Relaxed structures: CrAl

The outermost plane of Al on both faces of a (110) film of CrAl was replaced by Zn, Ga or In. The film has 18 atoms in its cell. They relaxed, at the in-plane lattice that an earlier step gave it.

A (110) film of CrAl, about 11 Å thick, spin-polarized, relaxed in PBEsol (doubtful):
18
Lattice="4.821 0.0001 0 -2.0704 4.3538 0 0 0 22.7975" pbc="T T F"
Al 2.627 2.394 6.464
Cr 1.508 0.047 6.568
Al 3.974 0.428 7.665
Cr 0.31 2.734 7.698
Cr 3.254 2.927 8.931
Al 1.647 0.887 8.992
Cr 4.188 1.281 10.156
Al 0.987 3.299 10.187
Cr 2.317 1.412 11.399
Al -1.38 3.747 11.399
Al 0.041 1.802 12.61
Cr 1.168 4.132 12.642
Al 2.503 2.242 13.806
Cr -0.72 4.269 13.867
Al 3.917 0.337 15.132
Cr 0.261 2.657 15.1
Cr 3.202 2.728 16.229
Al 1.563 0.71 16.333

A (110) film of CrAl, about 11 Å thick, with Zn for the outermost Al, spin-polarized, relaxed in PBEsol (doubtful):
18
Lattice="4.821 0.0001 0 -2.0704 4.3538 0 0 0 22.8694" pbc="T T F"
Zn 2.662 2.418 6.546
Cr 1.468 0.13 6.582
Al 3.946 0.434 7.703
Cr 0.325 2.723 7.719
Al 1.646 0.871 9.041
Cr 3.257 2.912 8.963
Cr 4.203 1.266 10.193
Al 0.997 3.287 10.218
Cr 2.327 1.405 11.435
Al -1.366 3.739 11.435
Al 0.057 1.798 12.651
Cr 1.188 4.125 12.677
Al 2.517 2.25 13.828
Cr -0.705 4.272 13.907
Al 3.899 0.361 15.166
Cr 0.278 2.648 15.15
Zn 1.556 0.668 16.323
Cr 3.11 2.729 16.287

A (110) film of CrAl, about 11 Å thick, with Ga for the outermost Al, spin-polarized, relaxed in PBEsol (doubtful):
18
Lattice="4.821 0.0001 0 -2.0704 4.3538 0 0 0 22.8694" pbc="T T F"
Ga 2.657 2.383 6.499
Cr 1.483 0.083 6.602
Al 3.961 0.428 7.709
Cr 0.313 2.733 7.716
Al 1.643 0.885 9.04
Cr 3.261 2.926 8.968
Cr 4.19 1.28 10.189
Al 0.991 3.297 10.219
Cr 2.319 1.411 11.435
Al -1.375 3.744 11.435
Al 0.045 1.8 12.65
Cr 1.17 4.13 12.68
Al 2.504 2.246 13.83
Cr -0.715 4.263 13.901
Al 3.911 0.35 15.161
Cr 0.263 2.654 15.153
Cr 3.159 2.736 16.268
Ga 1.586 0.688 16.37

A (110) film of CrAl, about 11 Å thick, with In for the outermost Al, spin-polarized, relaxed in PBEsol (doubtful):
18
Lattice="4.821 0.0001 0 -2.0704 4.3538 0 0 0 22.8694" pbc="T T F"
In 2.616 2.421 6.079
Cr 1.527 0.051 6.624
Al 3.982 0.469 7.705
Cr 0.335 2.769 7.753
Cr 3.254 2.915 8.937
Al 1.647 0.877 9.04
Cr 4.19 1.284 10.194
Al 0.995 3.297 10.228
Cr 2.314 1.414 11.435
Al -1.374 3.744 11.435
Al 0.047 1.796 12.642
Cr 1.166 4.129 12.675
Al 2.512 2.246 13.829
Cr -0.709 4.274 13.932
Cr 0.239 2.619 15.116
Al 3.883 0.313 15.164
Cr 3.207 2.709 16.246
In 1.534 0.709 16.79
